Relaxed structures: Ba2PbF6

Films of Ba2PbF6 with (100) faces were cut to different thicknesses. Each has the bulk's composition, and bare surfaces. Indices refer to the conventional cell of the ordered crystal (Immm). On the cubic axes of the simpler crystal in which Ba and Pb aren't told apart, (100) is of the type {110}. The in-plane lattice was held at the bulk's, and all atoms relaxed.

The (100) surface of Ba2PbF6 (Immm), 4.3 Å film, relaxed in HSE06:
18
Lattice="12.9599 0 0 0 6.1209 0 0 0 15.146" pbc="T T F"
F 0 1.513 6.559
F 4.357 1.656 6.576
F 8.603 1.656 6.576
F 4.357 4.465 6.576
F 8.603 4.465 6.576
F 0 4.608 6.559
Ba 2.179 3.06 6.703
Ba 10.781 3.06 6.703
Pb 6.48 3.06 6.806
Pb 0 0 8.34
Ba 4.301 0 8.443
Ba 8.659 0 8.443
F 2.123 1.405 8.57
F 10.837 1.405 8.57
F 6.48 1.548 8.587
F 6.48 4.573 8.587
F 2.123 4.716 8.57
F 10.837 4.716 8.57

The (100) surface of Ba2PbF6 (Immm), 4.3 Å film, relaxed in PBEsol:
18
Lattice="12.8232 0 0 0 6.0556 0 0 0 15.146" pbc="T T F"
F 0 1.504 6.526
F 0 4.552 6.526
F 4.318 1.63 6.586
F 8.506 1.63 6.586
F 4.318 4.425 6.586
F 8.506 4.425 6.586
Ba 2.156 3.028 6.697
Ba 10.667 3.028 6.697
Pb 6.412 3.028 6.833
Pb 0 0 8.313
Ba 4.256 0 8.449
Ba 8.568 0 8.449
F 2.094 1.397 8.56
F 10.729 1.397 8.56
F 6.412 1.524 8.62
F 6.412 4.532 8.62
F 2.094 4.658 8.56
F 10.729 4.658 8.56

The (100) surface of Ba2PbF6 (Immm), 4.3 Å film, relaxed in r2SCAN:
18
Lattice="12.9172 0 0 0 6.1032 0 0 0 15.146" pbc="T T F"
F 0 1.496 6.557
F 4.351 1.648 6.585
F 8.567 1.648 6.585
F 4.351 4.455 6.585
F 8.567 4.455 6.585
F 0 4.608 6.557
Ba 2.171 3.052 6.681
Ba 10.747 3.052 6.681
Pb 6.459 3.052 6.796
Pb 0 0 8.35
Ba 4.288 0 8.465
Ba 8.629 0 8.465
F 2.108 1.404 8.561
F 10.809 1.404 8.561
F 6.459 1.556 8.589
F 6.459 4.547 8.589
F 2.108 4.699 8.561
F 10.809 4.699 8.561

The (100) surface of Ba2PbF6 (Immm), 6.4 Å film, relaxed in HSE06:
27
Lattice="12.9599 0 0 0 6.1209 0 0 0 17.2921" pbc="T T F"
F 0 1.598 6.596
F 4.392 1.663 6.608
F 8.568 1.663 6.608
Ba 2.173 3.06 6.58
Pb 6.48 3.06 6.647
Ba 10.787 3.06 6.58
F 0 4.523 6.596
F 4.392 4.458 6.608
F 8.568 4.458 6.608
Pb 0 0 8.646
Ba 4.33 0 8.646
Ba 8.63 0 8.646
F 2.135 1.525 8.646
F 10.825 1.525 8.646
F 6.48 1.716 8.646
F 6.48 4.405 8.646
F 2.135 4.596 8.646
F 10.825 4.596 8.646
Pb 6.48 3.06 10.645
F 0 1.598 10.696
F 4.392 1.663 10.685
F 8.568 1.663 10.685
Ba 2.173 3.06 10.712
Ba 10.787 3.06 10.712
F 0 4.523 10.696
F 4.392 4.458 10.685
F 8.568 4.458 10.685

The (100) surface of Ba2PbF6 (Immm), 6.4 Å film, relaxed in PBEsol:
27
Lattice="12.8232 0 0 0 6.0556 0 0 0 17.2921" pbc="T T F"
F 0 1.575 6.617
F 4.343 1.638 6.618
F 8.48 1.638 6.618
Ba 2.15 3.028 6.597
Ba 10.673 3.028 6.597
F 4.343 4.418 6.618
F 8.48 4.418 6.618
F 0 4.48 6.617
Pb 6.412 3.028 6.656
Pb 0 0 8.646
Ba 4.287 0 8.646
Ba 8.536 0 8.646
F 2.117 1.511 8.646
F 10.706 1.511 8.646
F 6.412 1.686 8.646
F 6.412 4.37 8.646
F 2.117 4.544 8.646
F 10.706 4.544 8.646
Pb 6.412 3.028 10.636
F 0 1.575 10.675
F 4.343 1.638 10.674
F 8.48 1.638 10.674
Ba 2.15 3.028 10.695
Ba 10.673 3.028 10.695
F 4.343 4.418 10.674
F 8.48 4.418 10.674
F 0 4.48 10.675

The (100) surface of Ba2PbF6 (Immm), 6.4 Å film, relaxed in r2SCAN:
27
Lattice="12.9172 0 0 0 6.1032 0 0 0 17.2921" pbc="T T F"
F 0 1.584 6.607
F 4.384 1.657 6.613
F 8.533 1.657 6.613
Ba 2.167 3.052 6.577
Pb 6.459 3.052 6.645
Ba 10.751 3.052 6.577
F 4.384 4.446 6.613
F 8.533 4.446 6.613
F 0 4.519 6.607
Pb 0 0 8.646
Ba 4.321 0 8.646
Ba 8.596 0 8.646
F 2.127 1.518 8.646
F 10.791 1.518 8.646
F 6.459 1.72 8.646
F 6.459 4.383 8.646
F 2.127 4.585 8.646
F 10.791 4.585 8.646
Pb 6.459 3.052 10.647
F 0 1.584 10.685
F 4.384 1.657 10.679
F 8.533 1.657 10.679
Ba 2.167 3.052 10.715
Ba 10.751 3.052 10.715
F 4.384 4.446 10.679
F 8.533 4.446 10.679
F 0 4.519 10.685

The (100) surface of Ba2PbF6 (Immm), 8.6 Å film, relaxed in HSE06:
36
Lattice="12.9599 0 0 0 6.1209 0 0 0 19.4381" pbc="T T F"
F 0 1.554 6.543
F 0 4.567 6.543
F 4.339 1.659 6.564
F 8.621 1.659 6.564
Ba 2.191 3.06 6.594
Ba 10.769 3.06 6.594
F 4.339 4.462 6.564
F 8.621 4.462 6.564
Pb 6.48 3.06 6.697
Pb 0 0 8.408
Ba 4.332 0 8.539
Ba 8.628 0 8.539
F 6.48 1.629 8.537
F 6.48 4.492 8.537
F 2.098 1.515 8.637
F 10.862 1.515 8.637
F 2.098 4.606 8.637
F 10.862 4.606 8.637
F 4.382 1.545 10.802
F 8.577 1.545 10.802
F 4.382 4.576 10.802
F 8.577 4.576 10.802
F 0 1.432 10.901
Ba 2.148 3.06 10.899
Ba 10.812 3.06 10.899
F 0 4.689 10.901
Pb 6.48 3.06 11.03
Pb 0 0 12.741
Ba 4.289 0 12.844
Ba 8.671 0 12.844
F 2.141 1.401 12.874
F 10.819 1.401 12.874
F 6.48 1.506 12.895
F 6.48 4.615 12.895
F 2.141 4.72 12.874
F 10.819 4.72 12.874

The (100) surface of Ba2PbF6 (Immm), 8.6 Å film, relaxed in PBEsol:
36
Lattice="12.8232 0 0 0 6.0556 0 0 0 19.4381" pbc="T T F"
F 0 1.545 6.566
F 4.307 1.636 6.594
F 8.516 1.636 6.594
Ba 2.165 3.028 6.622
Ba 10.658 3.028 6.622
F 4.307 4.42 6.594
F 8.516 4.42 6.594
F 0 4.511 6.566
Pb 6.412 3.028 6.738
Pb 0 0 8.445
Ba 4.287 0 8.56
Ba 8.536 0 8.56
F 2.084 1.5 8.647
F 10.739 1.5 8.647
F 6.412 1.611 8.604
F 6.412 4.445 8.604
F 2.084 4.556 8.647
F 10.739 4.556 8.647
F 0 1.417 10.834
F 4.327 1.528 10.791
F 8.496 1.528 10.791
F 4.327 4.528 10.791
F 8.496 4.528 10.791
F 0 4.639 10.834
Ba 2.125 3.028 10.879
Ba 10.698 3.028 10.879
Pb 6.412 3.028 10.993
Pb 0 0 12.7
Ba 4.247 0 12.816
Ba 8.577 0 12.816
F 2.104 1.392 12.844
F 10.719 1.392 12.844
F 2.104 4.664 12.844
F 10.719 4.664 12.844
F 6.412 1.483 12.872
F 6.412 4.573 12.872

The (100) surface of Ba2PbF6 (Immm), 8.6 Å film, relaxed in r2SCAN:
36
Lattice="12.9172 0 0 0 6.1032 0 0 0 19.4381" pbc="T T F"
F 0 1.547 6.558
F 4.341 1.654 6.58
F 8.577 1.654 6.58
Ba 2.181 3.052 6.589
Ba 10.737 3.052 6.589
F 4.341 4.449 6.58
F 8.577 4.449 6.58
F 0 4.556 6.558
Pb 6.459 3.052 6.706
Pb 0 0 8.444
Ba 4.32 0 8.558
Ba 8.597 0 8.558
F 2.091 1.508 8.64
F 10.827 1.508 8.64
F 6.459 1.639 8.57
F 6.459 4.464 8.57
F 2.091 4.595 8.64
F 10.827 4.595 8.64
F 4.368 1.544 10.798
F 8.549 1.544 10.798
F 4.368 4.56 10.798
F 8.549 4.56 10.798
F 0 1.412 10.868
Ba 2.139 3.052 10.88
Ba 10.779 3.052 10.88
F 0 4.691 10.868
Pb 6.459 3.052 10.994
Pb 0 0 12.733
Ba 4.278 0 12.849
Ba 8.639 0 12.849
F 2.118 1.397 12.858
F 10.799 1.397 12.858
F 6.459 1.504 12.88
F 6.459 4.599 12.88
F 2.118 4.706 12.858
F 10.799 4.706 12.858
